Relaxed structures: GaAl3O6

Biaxial strain was applied to GaAl3O6 in the (0001) plane. Positive strain is tensile. The atoms and the rest of the lattice relaxed, so that the only stress is the imposed one.

GaAl3O6 (R3), -2.4% biaxial strain in the (0001) plane, relaxed in PBE (VASP):
{"group": "R3", "cell": {"a": 4.755, "c": 13.418}, "sites": [["Al", "3a", 0, 0, 0.3477], ["Al", "3a", 0, 0, 0.6493], ["Al", "3a", 0, 0, 0.8523], ["Ga", "3a", 0, 0, 0.1429], ["O", "9b", 0.0226, 0.3518, 0.9196], ["O", "9b", 0.0413, 0.6836, 0.4164]]}

GaAl3O6 (R3), -1.2% biaxial strain in the (0001) plane, relaxed in PBE (VASP):
{"group": "R3", "cell": {"a": 4.814, "c": 13.33}, "sites": [["Al", "3a", 0, 0, 0.3483], ["Al", "3a", 0, 0, 0.6486], ["Al", "3a", 0, 0, 0.8529], ["Ga", "3a", 0, 0, 0.1421], ["O", "9b", 0.0233, 0.3524, 0.9196], ["O", "9b", 0.0418, 0.6832, 0.4164]]}

GaAl3O6 (R3), +1.2% biaxial strain in the (0001) plane, relaxed in PBE (VASP):
{"group": "R3", "cell": {"a": 4.931, "c": 13.162}, "sites": [["Al", "3a", 0, 0, 0.3494], ["Al", "3a", 0, 0, 0.6474], ["Al", "3a", 0, 0, 0.8542], ["Ga", "3a", 0, 0, 0.1404], ["O", "9b", 0.0244, 0.3534, 0.9197], ["O", "9b", 0.0424, 0.6822, 0.4165]]}

GaAl3O6 (R3), +2.4% biaxial strain in the (0001) plane, relaxed in PBE (VASP):
{"group": "R3", "cell": {"a": 4.989, "c": 13.082}, "sites": [["Al", "3a", 0, 0, 0.1453], ["Al", "3a", 0, 0, 0.3531], ["Al", "3a", 0, 0, 0.6501], ["Ga", "3a", 0, 0, 0.8603], ["O", "9b", 0.0044, 0.3128, 0.747], ["O", "9b", 0.0151, 0.7094, 0.2501]]}

GaAl3O6 (R3), +2.4% biaxial strain in the (0001) plane, other dimensions held, relaxed in PBE (VASP):
{"group": "R3", "cell": {"a": 4.989, "c": 13.245}, "sites": [["Al", "3a", 0, 0, 0.1455], ["Al", "3a", 0, 0, 0.3526], ["Al", "3a", 0, 0, 0.6504], ["Ga", "3a", 0, 0, 0.8598], ["O", "9b", 0.0043, 0.3128, 0.747], ["O", "9b", 0.015, 0.7092, 0.2502]]}
